Relaxed structures: PdAu

Films of PdAu with (110) faces were cut to different thicknesses. Each has the bulk's composition, and bare surfaces. The in-plane lattice was held at the bulk's, and all atoms relaxed.

The (110) surface of PdAu (Pm-3m), 6.8 Å film, relaxed in PBE (Quantum ESPRESSO):
6
Lattice="3.2183 0 0 0 4.5514 0 0 0 17.5518" pbc="T T F"
Au 1.609 0 6.496
Pd 0 2.276 6.527
Pd 0 0 8.776
Au 1.609 2.276 8.776
Pd 0 2.276 11.025
Au 1.609 0 11.056

The (110) surface of PdAu (Pm-3m), 9.1 Å film, relaxed in PBE (Quantum ESPRESSO):
8
Lattice="3.2183 0 0 0 4.5514 0 0 0 19.8277" pbc="T T F"
Au 1.609 0 6.485
Pd 0 2.276 6.549
Pd 0 0 8.761
Au 1.609 2.276 8.799
Au 1.609 0 11.029
Pd 0 2.276 11.067
Pd 0 0 13.279
Au 1.609 2.276 13.343

The (110) surface of PdAu (Pm-3m), 11.4 Å film, relaxed in PBE (Quantum ESPRESSO):
10
Lattice="3.2183 0 0 0 4.5514 0 0 0 22.1036" pbc="T T F"
Au 1.609 0 6.486
Pd 0 2.276 6.543
Pd 0 0 8.771
Au 1.609 2.276 8.792
Au 1.609 0 11.052
Pd 0 2.276 11.052
Pd 0 0 13.333
Au 1.609 2.276 13.312
Au 1.609 0 15.618
Pd 0 2.276 15.56

The (110) surface of PdAu (Pm-3m), 13.7 Å film, relaxed in PBE (Quantum ESPRESSO):
12
Lattice="3.2183 0 0 0 4.5514 0 0 0 24.3795" pbc="T T F"
Au 1.609 0 6.48
Pd 0 2.276 6.549
Pd 0 0 8.758
Au 1.609 2.276 8.802
Au 1.609 0 11.034
Pd 0 2.276 11.073
Pd 0 0 13.306
Au 1.609 2.276 13.345
Au 1.609 0 15.578
Pd 0 2.276 15.622
Pd 0 0 17.831
Au 1.609 2.276 17.899
